Relaxed structures: In4GeS3

Films of In4GeS3 with (100) faces were cut to different thicknesses. Each has the bulk's composition, and bare surfaces. The in-plane lattice was held at the bulk's, and all atoms relaxed.

The (100) surface of In4GeS3 (I4/mmm), 5.6 Å film, relaxed in r2SCAN:
16
Lattice="11.2064 0 0 0 5.621 0 0 0 15.7895" pbc="T T F"
Ge 5.603 2.81 5.888
In 5.603 0 6.383
S 2.612 0 6.501
S 8.595 0 6.501
S 0 2.81 6.628
In 2.785 2.81 6.576
In 8.421 2.81 6.576
In 0 0 7.159
In 5.603 2.81 8.631
In 2.818 0 9.213
S 5.603 0 9.161
In 8.388 0 9.213
S 2.992 2.81 9.289
S 8.215 2.81 9.289
In 0 2.81 9.407
Ge 0 0 9.902

The (100) surface of In4GeS3 (I4/mmm), 5.6 Å film, relaxed in PBEsol:
16
Lattice="11.1211 0 0 0 5.5789 0 0 0 15.7895" pbc="T T F"
Ge 5.561 2.789 5.867
S 2.626 0 6.488
In 5.561 0 6.467
S 8.495 0 6.488
S 0 2.789 6.581
In 2.772 2.789 6.609
In 8.349 2.789 6.609
In 0 0 7.155
In 5.561 2.789 8.635
In 2.789 0 9.181
S 5.561 0 9.208
In 8.332 0 9.181
In 0 2.789 9.323
S 2.934 2.789 9.301
S 8.187 2.789 9.301
Ge 0 0 9.923

The (100) surface of In4GeS3 (I4/mmm), 8.4 Å film, relaxed in r2SCAN:
24
Lattice="11.2064 0 0 0 5.621 0 0 0 18.5789" pbc="T T F"
S 0 2.81 6.288
In 5.603 0 6.441
S 2.711 0 6.453
S 8.495 0 6.453
In 2.771 2.81 6.509
In 8.435 2.81 6.509
In 0 0 6.614
Ge 5.603 2.81 6.556
Ge 0 0 9.289
In 2.771 0 9.289
S 5.603 0 9.289
In 8.436 0 9.289
In 0 2.81 9.289
S 2.787 2.81 9.289
In 5.603 2.81 9.289
S 8.42 2.81 9.289
In 0 0 11.965
Ge 5.603 2.81 12.022
S 2.711 0 12.126
In 5.603 0 12.138
S 8.495 0 12.126
In 2.771 2.81 12.07
In 8.435 2.81 12.07
S 0 2.81 12.291

The (100) surface of In4GeS3 (I4/mmm), 8.4 Å film, relaxed in PBEsol:
24
Lattice="11.1211 0 0 0 5.5789 0 0 0 18.5789" pbc="T T F"
S 0 2.789 6.314
S 2.709 0 6.468
In 5.561 0 6.468
S 8.412 0 6.468
In 2.743 2.789 6.54
In 8.378 2.789 6.54
In 0 0 6.618
Ge 5.561 2.789 6.57
Ge 0 0 9.289
In 2.763 0 9.289
S 5.561 0 9.289
In 8.358 0 9.289
In 0 2.789 9.289
S 2.764 2.789 9.289
In 5.561 2.789 9.289
S 8.357 2.789 9.289
In 0 0 11.961
In 2.743 2.789 12.039
Ge 5.561 2.789 12.009
In 8.378 2.789 12.039
S 2.709 0 12.111
In 5.561 0 12.111
S 8.412 0 12.111
S 0 2.789 12.265

The (100) surface of In4GeS3 (I4/mmm), 11.2 Å film, relaxed in r2SCAN:
32
Lattice="11.2064 0 0 0 5.621 0 0 0 21.3684" pbc="T T F"
In 5.603 0 6.339
Ge 5.603 2.81 6.294
S 0 2.81 6.406
S 2.715 0 6.45
S 8.491 0 6.45
In 2.785 2.81 6.513
In 8.422 2.81 6.513
In 0 0 6.797
In 5.603 2.81 9.031
S 5.603 0 9.1
In 2.769 0 9.178
In 8.438 0 9.178
S 2.799 2.81 9.243
S 8.407 2.81 9.243
In 0 2.81 9.254
Ge 0 0 9.593
Ge 5.603 2.81 11.775
S 2.804 0 12.125
In 5.603 0 12.115
S 8.402 0 12.125
In 2.835 2.81 12.19
In 8.372 2.81 12.19
In 0 0 12.337
S 0 2.81 12.268
In 5.603 2.81 14.572
In 2.819 0 14.856
In 8.388 0 14.856
S 2.888 2.81 14.918
S 8.318 2.81 14.918
S 5.603 0 14.963
In 0 2.81 15.03
Ge 0 0 15.074

The (100) surface of In4GeS3 (I4/mmm), 11.2 Å film, relaxed in PBEsol:
32
Lattice="11.1211 0 0 0 5.5789 0 0 0 21.3684" pbc="T T F"
Ge 5.561 2.789 6.293
In 5.561 0 6.392
S 0 2.789 6.433
S 2.716 0 6.473
S 8.405 0 6.473
In 2.76 2.789 6.562
In 8.361 2.789 6.562
In 0 0 6.826
In 5.561 2.789 9.02
S 5.561 0 9.131
In 2.758 0 9.193
In 8.363 0 9.193
In 0 2.789 9.245
S 2.775 2.789 9.273
S 8.346 2.789 9.273
Ge 0 0 9.622
Ge 5.561 2.789 11.746
S 2.785 0 12.095
In 5.561 0 12.123
S 8.336 0 12.095
S 0 2.789 12.237
In 2.803 2.789 12.175
In 8.318 2.789 12.175
In 0 0 12.348
In 5.561 2.789 14.543
In 2.8 0 14.807
In 8.321 0 14.807
S 5.561 0 14.935
S 2.845 2.789 14.895
S 8.277 2.789 14.895
In 0 2.789 14.976
Ge 0 0 15.075

The (100) surface of In4GeS3 (I4/mmm), 13.9 Å film, relaxed in r2SCAN:
40
Lattice="11.2064 0 0 0 5.621 0 0 0 24.1578" pbc="T T F"
In 5.603 0 6.407
S 0 2.81 6.371
Ge 5.603 2.81 6.426
S 2.73 0 6.471
S 8.476 0 6.471
In 2.796 2.81 6.498
In 8.41 2.81 6.498
In 0 0 6.68
In 2.773 0 9.209
S 5.603 0 9.189
In 8.434 0 9.209
In 0 2.81 9.207
In 5.603 2.81 9.203
S 2.79 2.81 9.252
S 8.417 2.81 9.252
Ge 0 0 9.417
In 0 0 12.079
S 2.798 0 12.079
In 5.603 0 12.079
S 8.409 0 12.079
S 0 2.81 12.079
In 2.818 2.81 12.079
Ge 5.603 2.81 12.079
In 8.388 2.81 12.079
Ge 0 0 14.741
In 2.773 0 14.949
In 8.434 0 14.949
S 2.79 2.81 14.906
S 8.417 2.81 14.906
S 5.603 0 14.968
In 0 2.81 14.951
In 5.603 2.81 14.955
In 0 0 17.478
S 2.73 0 17.687
S 8.476 0 17.687
In 2.796 2.81 17.66
Ge 5.603 2.81 17.732
In 8.41 2.81 17.66
In 5.603 0 17.751
S 0 2.81 17.787

The (100) surface of In4GeS3 (I4/mmm), 13.9 Å film, relaxed in PBEsol:
40
Lattice="11.1211 0 0 0 5.5789 0 0 0 24.1578" pbc="T T F"
S 0 2.789 6.401
S 2.722 0 6.501
In 5.561 0 6.459
S 8.399 0 6.501
Ge 5.561 2.789 6.458
In 2.768 2.789 6.553
In 8.353 2.789 6.553
In 0 0 6.704
In 2.766 0 9.231
S 5.561 0 9.22
In 8.355 0 9.231
In 0 2.789 9.214
In 5.561 2.789 9.225
S 2.772 2.789 9.279
S 8.349 2.789 9.279
Ge 0 0 9.434
In 0 0 12.079
S 2.779 0 12.079
In 5.561 0 12.079
S 8.342 0 12.079
S 0 2.789 12.079
In 2.781 2.789 12.079
Ge 5.561 2.789 12.079
In 8.34 2.789 12.079
Ge 0 0 14.724
In 2.766 0 14.926
S 5.561 0 14.938
In 8.355 0 14.926
In 0 2.789 14.944
S 2.772 2.789 14.878
In 5.561 2.789 14.933
S 8.349 2.789 14.878
In 0 0 17.454
In 2.768 2.789 17.605
In 8.353 2.789 17.605
S 2.722 0 17.657
In 5.561 0 17.699
S 8.399 0 17.657
Ge 5.561 2.789 17.7
S 0 2.789 17.756
